Relaxed structures: RbAsCl3F

Biaxial strain was applied to RbAsCl3F in the (001) plane. Positive strain is tensile. Indices refer to the conventional cell of the ordered crystal (P1). The atoms and the rest of the lattice relaxed, so that the only stress is the imposed one.

RbAsCl3F (P1), -1.5% biaxial strain in the (001) plane, relaxed in PBEsol (doubtful):
6
Lattice="-5.0341 -0.0035 -0.0058 2.2078 -4.6708 0.0154 2.2501 1.3275 7.55" pbc="T T T"
Rb -0.028 -0.145 0.204
Cl -2.568 -1.767 1.528
F 0.555 -1.341 3.785
As 2.272 -1.693 3.983
Cl -2.186 0.433 4.092
Cl 1.925 -1.83 6.42

RbAsCl3F (P1), -3% biaxial strain in the (001) plane, relaxed in PBEsol (doubtful):
6
Lattice="-4.9574 -0.0035 -0.0089 2.1742 -4.5997 0.0252 2.2213 1.2923 7.6639" pbc="T T T"
Rb -0.025 -0.149 0.198
Cl -2.522 -1.753 1.585
F 0.528 -1.312 3.849
As 2.241 -1.687 4.045
Cl -2.137 0.437 4.161
Cl 1.899 -1.823 6.488

RbAsCl3F (P1), -4.5% biaxial strain in the (001) plane, relaxed in PBEsol (doubtful):
6
Lattice="-4.8808 -0.0034 -0.0068 2.1406 -4.5286 0.0291 2.184 1.2627 7.7763" pbc="T T T"
Rb -0.021 -0.153 0.197
Cl -2.473 -1.739 1.646
F 0.498 -1.278 3.906
As 2.205 -1.678 4.104
Cl -2.095 0.443 4.232
Cl 1.863 -1.81 6.553

RbAsCl3F (P1), -4.5% biaxial strain in the (001) plane, other dimensions held, relaxed in PBEsol (doubtful):
6
Lattice="-4.8808 -0.0034 0.0009 2.1406 -4.5285 -0.0007 2.1713 1.3086 7.436" pbc="T T T"
Rb -0.03 -0.156 0.22
Cl -2.468 -1.755 1.492
F 0.499 -1.242 3.696
As 2.203 -1.655 3.919
Cl -2.089 0.473 4.025
Cl 1.828 -1.757 6.338
